BaAu2SiS3Se (C2)

This crystal was built from BaAg2SiS3Se (P1) by replacing Ag by Au, then rearranging the S and Se atoms into a pattern of space group C2.

We optimised the atoms and lattice with plane-wave HSE06 in VASP, keeping the symmetry. For comparison we relaxed it with r2SCAN (VASP) and the machine-learned potential PET-OMat-S.

Computing times, on virtual CPUs of a shared AMD EPYC server
Method | k-points | One run
HSE06 (VASP) | 2×2×2 | not given
r2SCAN (VASP) | 4×4×3 | not given
PBE0 (PySCF) | 2×2×1 | 42 min on 1 CPU
PET-OMat-S | n/a | under 1 s on 1 CPU
One run is the wall time to compute the 16-atom cell from scratch, at fixed geometry with those k-points, plus any analysis of its bands, orbitals and charges, which differs between methods. Semilocal runs correct the energies, forces and stresses of HSE06 (VASP) for a coarse k-mesh, and a single run's time leaves them out.

The formation energy's elemental references include the S8 molecule. The HSE06 k-mesh is coarse, which can put its gap about 0.1 eV off.

data_BaAu2SiS3Se
_symmetry_space_group_name_H-M 'C2'
_symmetry_Int_Tables_number 5
_cell_length_a 10.345
_cell_length_b 8.005
_cell_length_c 10.266
_cell_angle_alpha 90
_cell_angle_beta 103.84
_cell_angle_gamma 90
loop_
_atom_site_label
_atom_site_fract_x
_atom_site_fract_y
_atom_site_fract_z
Si1 0.2496 0.0907 0.7429
S1 0.2336 0.2457 0.5697
Se1 0.2321 0.7648 0.0757
S2 0.4209 0.435 0.266
S3 0.0793 0.4336 0.2377
Au1 0.0875 0.0895 0.407
Au2 0.4153 0.0931 0.0951
Ba1 0 0.5923 0.5
Ba2 0 0.0967 0

Band gap (eV): HSE06 gives 1.88, r2SCAN gives 1.29
Formation energy (eV/atom): HSE06 gives −0.932, r2SCAN gives −0.973, PET-OMat-S gives −0.837
Volume per atom (Å³): HSE06 gives 25.80, r2SCAN gives 25.50, PET-OMat-S gives 26.28
Bulk modulus (GPa): PET-OMat-S gives 27
Harmonic-mean electron mass (m_e): r2SCAN gives 0.321

In HSE06 the gap is indirect; the valence edge is mainly Au d and Au s. PBEsol in the program GPAW disagrees on the band gap, giving 0.63 eV. PBE0 typically makes a semiconductor's gap 0.5 eV too wide. The hybrid PBE0 in the program PySCF disagrees on the band gap, giving 2.40 eV.

At 0 K, PET-OMat-S finds no imaginary vibration in a supercell of 64 atoms.